Computed properties of Sc6GeC (P2/m)

This crystal was derived from Sc3C (R-3m) by making a 1 + 1 superlattice of C and B (11-20) planes, then replacing B by Ge.

Structure relaxed by r2SCAN in the program VASP. Also run on that structure: OFR2 (VASP). Relaxed separately: PBEsol (VASP) and the machine-learned potential MACE-MPA-0.

Computing times, on virtual CPUs of a shared Intel Xeon server
Method | k-points | One run
r2SCAN (VASP) | 11×6×4 | not given
r2SCAN (GPAW) | 11×6×4 | 35 min on 8 CPUs
PBEsol (VASP) | 11×6×4 | not given
OFR2 (VASP) | 11×6×4 | not given
MACE-MPA-0 | n/a | under 1 s on 1 CPU
One run is the wall time to compute the 8-atom cell from scratch, at fixed geometry with those k-points, plus any analysis of its bands, orbitals and charges, which differs between methods.

The formation energy's elemental references include diamond-cubic C. OFR2 is an orbital-free form of r2SCAN, made for metals, which takes the density's Laplacian in place of the kinetic energy density. The density of states is a broadened average over interpolated bands, and can be 20% or more from the value at the Fermi level itself. A review of the runs doubts the density of states, as the average over energy may be far from the value at the Fermi level itself, and can even change the other way.

Property | r2SCAN | PBEsol | MACE-MPA-0 | OFR2
Formation energy (eV/atom) | −0.281 | −0.222 | −0.211 | n/a
Volume per atom (Å³) | 22.40 | 21.47 | 22.00 | n/a
Bulk modulus (GPa) | n/a | n/a | 57 | n/a
Density of states at E_F (states/eV per atom) | 1.12 | 1.25 | n/a | 1.23

It has no band gap in r2SCAN, and the states at the Fermi level are mainly Sc d.

At 0 K, MACE-MPA-0 finds it unstable, with imaginary vibration in a supercell of 64 atoms (down to 46i cm⁻¹).

data_Sc6GeC
_symmetry_space_group_name_H-M 'P2/m'
_symmetry_Int_Tables_number 10
_cell_length_a 6.578
_cell_length_b 3.279
_cell_length_c 8.392
_cell_angle_alpha 90
_cell_angle_beta 98.06
_cell_angle_gamma 90
loop_
_atom_site_label
_atom_site_fract_x
_atom_site_fract_y
_atom_site_fract_z
Ge1 0.5 0 0.5
C1 0 0.5 0.5
Sc1 0 0 0
Sc2 0.5 0.5 0
Sc3 0.1681 0 0.6532
Sc4 0.2342 0.5 0.3222